Relaxed structures: In3Ga2P2As3

In In3Ga2P2As3, a fraction x of the Ga atoms was replaced by Al. Every composition used one cell of 20 atoms with 4 of these sites, and the atoms and the lattice relaxed.

In3Ga2P2As3 (Cm), relaxed in HSE06 (VASP):
{"group": "Cm", "cell": {"a": 7.173, "b": 4.142, "c": 17.16, "beta": 98.01}, "sites": [["As", "2a", 0.1529, 0, 0.459], ["As", "2a", 0.2485, 0.5, 0.2456], ["As", "2a", 0.3517, 0, 0.0553], ["Ga", "2a", 0.2015, 0, 0.6036], ["Ga", "2a", 0.3999, 0, 0.1998], ["In", "2a", 0.0986, 0.5, 0.7958], ["In", "2a", 0.3003, 0.5, 0.4012], ["In", "2a", 0.499, 0.5, 0.9974], ["P", "2a", 0.0485, 0.5, 0.6448], ["P", "2a", 0.4491, 0.5, 0.8474]]}

In3Ga2P2As3 (Cm), relaxed in PBEsol (VASP):
{"group": "Cm", "cell": {"a": 7.135, "b": 4.126, "c": 17.078, "beta": 97.94}, "sites": [["As", "2a", 0.1531, 0, 0.4597], ["As", "2a", 0.2483, 0.5, 0.2455], ["As", "2a", 0.3519, 0, 0.0556], ["Ga", "2a", 0.2018, 0, 0.6044], ["Ga", "2a", 0.3999, 0, 0.2002], ["In", "2a", 0.0985, 0.5, 0.7952], ["In", "2a", 0.3002, 0.5, 0.4011], ["In", "2a", 0.4989, 0.5, 0.9968], ["P", "2a", 0.0483, 0.5, 0.6444], ["P", "2a", 0.4491, 0.5, 0.847]]}

In3Ga2P2As3 (Cm), relaxed in r2SCAN (VASP):
{"group": "Cm", "cell": {"a": 7.157, "b": 4.138, "c": 17.117, "beta": 97.97}, "sites": [["As", "2a", 0.1531, 0, 0.4594], ["As", "2a", 0.2482, 0.5, 0.2454], ["As", "2a", 0.3516, 0, 0.0558], ["Ga", "2a", 0.2019, 0, 0.6036], ["Ga", "2a", 0.3997, 0, 0.2], ["In", "2a", 0.0985, 0.5, 0.7955], ["In", "2a", 0.3002, 0.5, 0.4012], ["In", "2a", 0.4988, 0.5, 0.9975], ["P", "2a", 0.0487, 0.5, 0.6443], ["P", "2a", 0.4492, 0.5, 0.8474]]}

In6AlGa3P4As6 (Pm), relaxed in PBEsol (VASP):
{"group": "Pm", "cell": {"a": 7.137, "b": 4.126, "c": 17.065, "beta": 97.96}, "sites": [["Al", "1a", 0.7987, 0, 0.3952], ["As", "1a", 0.2515, 0, 0.7545], ["As", "1a", 0.648, 0, 0.9444], ["As", "1a", 0.8467, 0, 0.5399], ["As", "1b", 0.1481, 0.5, 0.9444], ["As", "1b", 0.3472, 0.5, 0.5406], ["As", "1b", 0.7515, 0.5, 0.7545], ["Ga", "1a", 0.5998, 0, 0.7998], ["Ga", "1b", 0.0999, 0.5, 0.7998], ["Ga", "1b", 0.2985, 0.5, 0.3959], ["In", "1a", 0.0009, 0, 0.003], ["In", "1a", 0.1993, 0, 0.5989], ["In", "1a", 0.4013, 0, 0.2047], ["In", "1b", 0.501, 0.5, 0.0031], ["In", "1b", 0.7005, 0.5, 0.5989], ["In", "1b", 0.9016, 0.5, 0.2047], ["P", "1a", 0.0508, 0, 0.1529], ["P", "1a", 0.452, 0, 0.3559], ["P", "1b", 0.5509, 0.5, 0.153], ["P", "1b", 0.9519, 0.5, 0.356]]}

In6AlGa3P4As6 (Pm), relaxed in r2SCAN (VASP):
{"group": "Pm", "cell": {"a": 7.156, "b": 4.136, "c": 17.115, "beta": 97.97}, "sites": [["Al", "1a", 0.7987, 0, 0.3959], ["As", "1a", 0.252, 0, 0.7545], ["As", "1a", 0.6482, 0, 0.9442], ["As", "1a", 0.8465, 0, 0.54], ["As", "1b", 0.1482, 0.5, 0.9443], ["As", "1b", 0.3469, 0.5, 0.5408], ["As", "1b", 0.752, 0.5, 0.7545], ["Ga", "1a", 0.6006, 0, 0.7999], ["Ga", "1b", 0.1005, 0.5, 0.8], ["Ga", "1b", 0.2983, 0.5, 0.3963], ["In", "1a", 0.0009, 0, 0.0026], ["In", "1a", 0.199, 0, 0.5988], ["In", "1a", 0.4012, 0, 0.2046], ["In", "1b", 0.501, 0.5, 0.0025], ["In", "1b", 0.7001, 0.5, 0.5988], ["In", "1b", 0.9013, 0.5, 0.2047], ["P", "1a", 0.0506, 0, 0.1527], ["P", "1a", 0.4525, 0, 0.3559], ["P", "1b", 0.5506, 0.5, 0.1526], ["P", "1b", 0.9509, 0.5, 0.3562]]}

In3AlGaP2As3 (Pm), relaxed in PBEsol (VASP):
{"group": "Pm", "cell": {"a": 7.14, "b": 4.127, "c": 17.058, "beta": 97.96}, "sites": [["Al", "1a", 0.7986, 0, 0.3953], ["Al", "1b", 0.1004, 0.5, 0.7996], ["As", "1a", 0.2517, 0, 0.7547], ["As", "1a", 0.6481, 0, 0.9445], ["As", "1a", 0.8467, 0, 0.54], ["As", "1b", 0.1481, 0.5, 0.9443], ["As", "1b", 0.3471, 0.5, 0.5406], ["As", "1b", 0.7516, 0.5, 0.7546], ["Ga", "1a", 0.5998, 0, 0.7997], ["Ga", "1b", 0.2984, 0.5, 0.3959], ["In", "1a", 0.0011, 0, 0.0029], ["In", "1a", 0.1994, 0, 0.5989], ["In", "1a", 0.4012, 0, 0.2046], ["In", "1b", 0.5008, 0.5, 0.003], ["In", "1b", 0.7001, 0.5, 0.5989], ["In", "1b", 0.9015, 0.5, 0.2046], ["P", "1a", 0.0507, 0, 0.1529], ["P", "1a", 0.4519, 0, 0.3559], ["P", "1b", 0.5509, 0.5, 0.153], ["P", "1b", 0.9518, 0.5, 0.356]]}

In3AlGaP2As3 (Pm), relaxed in r2SCAN (VASP):
{"group": "Pm", "cell": {"a": 7.151, "b": 4.133, "c": 17.105, "beta": 97.97}, "sites": [["Al", "1a", 0.7989, 0, 0.396], ["Al", "1b", 0.1005, 0.5, 0.7998], ["As", "1a", 0.2509, 0, 0.7549], ["As", "1a", 0.6481, 0, 0.9442], ["As", "1a", 0.8466, 0, 0.5401], ["As", "1b", 0.1479, 0.5, 0.9438], ["As", "1b", 0.347, 0.5, 0.5408], ["As", "1b", 0.7522, 0.5, 0.7547], ["Ga", "1a", 0.5996, 0, 0.7997], ["Ga", "1b", 0.2985, 0.5, 0.3964], ["In", "1a", 0.0011, 0, 0.0025], ["In", "1a", 0.1993, 0, 0.599], ["In", "1a", 0.4014, 0, 0.2046], ["In", "1b", 0.5006, 0.5, 0.0025], ["In", "1b", 0.7001, 0.5, 0.599], ["In", "1b", 0.9017, 0.5, 0.2047], ["P", "1a", 0.0508, 0, 0.1526], ["P", "1a", 0.4527, 0, 0.3559], ["P", "1b", 0.5509, 0.5, 0.1526], ["P", "1b", 0.951, 0.5, 0.3562]]}

In6Al3GaP4As6 (Pm), relaxed in PBEsol (VASP):
{"group": "Pm", "cell": {"a": 7.139, "b": 4.126, "c": 17.054, "beta": 97.97}, "sites": [["Al", "1a", 0.7985, 0, 0.3954], ["Al", "1b", 0.1003, 0.5, 0.7996], ["Al", "1b", 0.2984, 0.5, 0.3953], ["As", "1a", 0.2517, 0, 0.7547], ["As", "1a", 0.6481, 0, 0.9445], ["As", "1a", 0.8469, 0, 0.5402], ["As", "1b", 0.148, 0.5, 0.9443], ["As", "1b", 0.3467, 0.5, 0.5401], ["As", "1b", 0.7516, 0.5, 0.7546], ["Ga", "1a", 0.5998, 0, 0.7997], ["In", "1a", 0.0011, 0, 0.003], ["In", "1a", 0.1999, 0, 0.5989], ["In", "1a", 0.4014, 0, 0.2047], ["In", "1b", 0.5008, 0.5, 0.0029], ["In", "1b", 0.6995, 0.5, 0.5989], ["In", "1b", 0.9014, 0.5, 0.2047], ["P", "1a", 0.0508, 0, 0.153], ["P", "1a", 0.4521, 0, 0.3563], ["P", "1b", 0.5509, 0.5, 0.153], ["P", "1b", 0.952, 0.5, 0.3563]]}

In6Al3GaP4As6 (Pm), relaxed in r2SCAN (VASP):
{"group": "Pm", "cell": {"a": 7.155, "b": 4.135, "c": 17.11, "beta": 97.98}, "sites": [["Al", "1a", 0.7985, 0, 0.396], ["Al", "1b", 0.1006, 0.5, 0.7997], ["Al", "1b", 0.2984, 0.5, 0.396], ["As", "1a", 0.2511, 0, 0.7548], ["As", "1a", 0.6482, 0, 0.9442], ["As", "1a", 0.8467, 0, 0.5402], ["As", "1b", 0.148, 0.5, 0.9438], ["As", "1b", 0.3465, 0.5, 0.5402], ["As", "1b", 0.7524, 0.5, 0.7546], ["Ga", "1a", 0.5999, 0, 0.7997], ["In", "1a", 0.0012, 0, 0.0025], ["In", "1a", 0.1997, 0, 0.599], ["In", "1a", 0.4015, 0, 0.2048], ["In", "1b", 0.5007, 0.5, 0.0025], ["In", "1b", 0.6993, 0.5, 0.5989], ["In", "1b", 0.9015, 0.5, 0.2047], ["P", "1a", 0.0509, 0, 0.1527], ["P", "1a", 0.452, 0, 0.3565], ["P", "1b", 0.5508, 0.5, 0.1527], ["P", "1b", 0.9519, 0.5, 0.3565]]}

In3Al2P2As3 (Cm), relaxed in HSE06 (VASP):
{"group": "Cm", "cell": {"a": 7.154, "b": 4.131, "c": 17.092, "beta": 98.02}, "sites": [["Al", "2a", 0.2013, 0, 0.6039], ["Al", "2a", 0.4001, 0, 0.2005], ["As", "2a", 0.1531, 0, 0.4595], ["As", "2a", 0.2483, 0.5, 0.2451], ["As", "2a", 0.3521, 0, 0.056], ["In", "2a", 0.0985, 0.5, 0.7954], ["In", "2a", 0.3003, 0.5, 0.401], ["In", "2a", 0.4992, 0.5, 0.9976], ["P", "2a", 0.0479, 0.5, 0.6437], ["P", "2a", 0.4492, 0.5, 0.8473]]}

In3Al2P2As3 (Cm), relaxed in PBEsol (VASP):
{"group": "Cm", "cell": {"a": 7.142, "b": 4.128, "c": 17.051, "beta": 97.98}, "sites": [["Al", "2a", 0.2015, 0, 0.6046], ["Al", "2a", 0.4001, 0, 0.2006], ["As", "2a", 0.1531, 0, 0.4598], ["As", "2a", 0.2483, 0.5, 0.2451], ["As", "2a", 0.352, 0, 0.0557], ["In", "2a", 0.0986, 0.5, 0.7953], ["In", "2a", 0.3002, 0.5, 0.4011], ["In", "2a", 0.4991, 0.5, 0.997], ["P", "2a", 0.0479, 0.5, 0.6437], ["P", "2a", 0.4491, 0.5, 0.847]]}

In3Al2P2As3 (Cm), relaxed in r2SCAN (VASP):
{"group": "Cm", "cell": {"a": 7.155, "b": 4.134, "c": 17.103, "beta": 97.99}, "sites": [["Al", "2a", 0.2014, 0, 0.604], ["Al", "2a", 0.4001, 0, 0.2005], ["As", "2a", 0.1532, 0, 0.4597], ["As", "2a", 0.2482, 0.5, 0.2449], ["As", "2a", 0.3521, 0, 0.0563], ["In", "2a", 0.0985, 0.5, 0.7953], ["In", "2a", 0.3002, 0.5, 0.4009], ["In", "2a", 0.4992, 0.5, 0.9975], ["P", "2a", 0.048, 0.5, 0.6435], ["P", "2a", 0.4492, 0.5, 0.8473]]}
